Relaxed structures: LiAlO2

In LiAlO2, a fraction x of the Al atoms was replaced by Ga. Every composition used one cell of 12 atoms with 3 of these sites, and the atoms and the lattice relaxed.

LiAlO2 (R3m), relaxed in r2SCAN (our DFT code):
{"group": "R3m", "cell": {"a": 3.017, "c": 15.245}, "sites": [["Al", "3a", 0, 0, 0.5075], ["Li", "3a", 0, 0, 0.993], ["O", "3a", 0, 0, 0.1323], ["O", "3a", 0, 0, 0.6172]]}

LiAlO2 (started in R3m), relaxed in LDA (GPAW):
{"group": "Cm", "cell": {"a": 5.206, "b": 3.006, "c": 5.334, "beta": 108.97}, "sites": [["Al", "2a", 0.493, 0, 0.4789], ["Li", "2a", 0.0059, 0, 0.0178], ["O", "2a", 0.3689, 0.5, 0.6065], ["O", "2a", 0.3822, 0, 0.1468]]}

LiAlO2 (started in R3m), relaxed in MS-PBEl (VASP):
{"group": "Cm", "cell": {"a": 5.26, "b": 3.033, "c": 5.493, "beta": 108.66}, "sites": [["Al", "2a", 0.4913, 0, 0.4739], ["Li", "2a", 0.0091, 0, 0.0269], ["O", "2a", 0.3663, 0.5, 0.5989], ["O", "2a", 0.3834, 0, 0.1503]]}

Li3Al2GaO6 (Cm), relaxed in PBEsol (our DFT code):
{"group": "Cm", "cell": {"a": 5.271, "b": 9.127, "c": 5.437, "beta": 108.91}, "sites": [["Al", "4b", 0.4945, 0.3335, 0.4827], ["Ga", "2a", 0.4867, 0, 0.462], ["Li", "2a", 0.4971, 0.5, 0.0194], ["Li", "4b", 0.0113, 0.3293, 0.02], ["O", "2a", 0.3735, 0, 0.1221], ["O", "2a", 0.3784, 0.5, 0.6097], ["O", "4b", 0.3658, 0.1718, 0.6101], ["O", "4b", 0.3856, 0.3333, 0.1556]]}

Li3Al2GaO6 (Cm), relaxed in LDA (GPAW):
{"group": "Cm", "cell": {"a": 5.256, "b": 9.097, "c": 5.383, "beta": 109.11}, "sites": [["Al", "4b", 0.0042, 0.1663, 0.5133], ["Ga", "2a", 0.0138, 0.5, 0.5377], ["Li", "2a", 0.0057, 0, 0.9837], ["Li", "4b", 0.4885, 0.1714, 0.9826], ["O", "2a", 0.12, 0, 0.3877], ["O", "2a", 0.1301, 0.5, 0.8882], ["O", "4b", 0.1137, 0.1667, 0.8432], ["O", "4b", 0.1338, 0.3274, 0.3872]]}

Li3Al2GaO6 (Cm), relaxed in MS-PBEl (VASP):
{"group": "Cm", "cell": {"a": 5.304, "b": 9.171, "c": 5.499, "beta": 109.14}, "sites": [["Al", "4b", 0.0048, 0.1665, 0.5182], ["Ga", "2a", 0.0126, 0.5, 0.5373], ["Li", "2a", 0.0035, 0, 0.9791], ["Li", "4b", 0.4911, 0.1707, 0.9808], ["O", "2a", 0.1189, 0, 0.3919], ["O", "2a", 0.1262, 0.5, 0.8756], ["O", "4b", 0.1144, 0.1667, 0.8427], ["O", "4b", 0.1341, 0.3273, 0.3913]]}

Li3AlGa2O6 (Cm), relaxed in PBEsol (our DFT code):
{"group": "Cm", "cell": {"a": 5.319, "b": 9.212, "c": 5.467, "beta": 108.96}, "sites": [["Al", "2a", 0.3375, 0.5, 0.5138], ["Ga", "4b", 0.3435, 0.1669, 0.5298], ["Li", "2a", 0.3192, 0, 0.9811], ["Li", "4b", 0.3311, 0.3369, 0.9814], ["O", "2a", 0.4462, 0.5, 0.8398], ["O", "2a", 0.4704, 0, 0.3853], ["O", "4b", 0.4563, 0.1667, 0.8685], ["O", "4b", 0.4575, 0.3384, 0.3854]]}

LiGaO2 (R3m), relaxed in r2SCAN (our DFT code):
{"group": "R3m", "cell": {"a": 3.101, "c": 15.497}, "sites": [["Ga", "3a", 0, 0, 0.4923], ["Li", "3a", 0, 0, 0.0058], ["O", "3a", 0, 0, 0.3794], ["O", "3a", 0, 0, 0.8725]]}

LiGaO2 (R3m), relaxed in PBEsol (our DFT code):
{"group": "R3m", "cell": {"a": 3.101, "c": 15.594}, "sites": [["Ga", "3a", 0, 0, 0.4918], ["Li", "3a", 0, 0, 0.0059], ["O", "3a", 0, 0, 0.3793], ["O", "3a", 0, 0, 0.873]]}
